Crystal record: HfTiNbAu (P4mm)

The starting structure is a calculated one from the Alexandria database (agm005210127).

PBEsol: plane-wave DFT (our DFT code), gave the structure
HSE06: hybrid DFT (our DFT code), relaxed for itself

Computing times, on virtual CPUs of a shared AMD EPYC server
Method | k-points | One run
PBEsol (our DFT code) | 12×12×6 | 44 s on 1 CPU
r2SCAN (our DFT code) | 12×12×6 | 68 s on 1 CPU
mBEEF (VASP) | 12×12×6 | not given
HSEsol (our DFT code) | 10×10×5 | 57 s on 4 CPUs
HSE06 (our DFT code) | 10×10×5 | 54 s on 4 CPUs
One run is the wall time to compute the 4-atom cell from scratch, at fixed geometry with those k-points, plus any analysis of its bands, orbitals and charges, which differs between methods.

The plasma energy is the unscreened one, from the bands' slopes on the Fermi surface, which was sampled on a fine grid of its own, and not on the k-mesh. It is not the plasmon's energy, which is shifted by transitions between bands. Among metals that have been measured, Drude fits to optical data mostly come within 10% of such values for simple and noble metals. They are up to about 40% lower for transition metals and their compounds, and lower still for strongly correlated ones. The mean over directions is a root mean square. Spin-orbit coupling can matter with Au and Hf: in tests on metals with 5d elements, it lowered the plasma energy by 5% typically and 17% at most. The resistivity is only the part that phonons cause in a perfect, ordered crystal, by the Boltzmann equation with harmonic phonons and no thermal expansion. In tests, half of 74 compounds measured 1.1 to 2 times r2SCAN's value, or 1.2 to 2.1 times PBEsol's, in part from their defects. A quarter measured more, carbides often several times as much, and a few about a third less than was computed. Spin-orbit coupling is left out, and can matter with Au or Hf: in tests with Ta, W, Re, Ir and Pt, leaving it out put the resistivity 4 to 36% low. The mean over directions is the inverse of the mean conductivity, and is near a polycrystal's value. HSE06 tends to make a metal's bands too wide and its moments too large, so a GGA is often nearer to measurement.

Property | Method and value
Formation energy (eV/atom) | PBEsol gives −0.287, HSE06 gives −0.233
Volume per atom (Å³) | PBEsol gives 17.79, HSE06 gives 18.30
Resistivity from phonons at 300 K (mean over directions), in μΩ cm | PBEsol gives 26.7
Drude plasma energy (mean over directions), in eV | PBEsol gives 5.09

It has no band gap in PBEsol. It has none in HSEsol or HSE06 either.

At 0 K, PBEsol finds no imaginary vibration in a supercell of 128 atoms.

The crystal is tetragonal (P4mm). Its primitive cell in JSON:
{"lattice_angstrom": [[3.3196, 0.0, 0.0], [0.0, 3.3196, 0.0], [0.0, 0.0, 6.4563]], "species": ["Ti", "Nb", "Hf", "Au"], "fractional": [[0.0, 0.0, 0.4854], [0.5, 0.5, 0.2604], [0.0, 0.0, 0.0], [0.5, 0.5, 0.7368]]}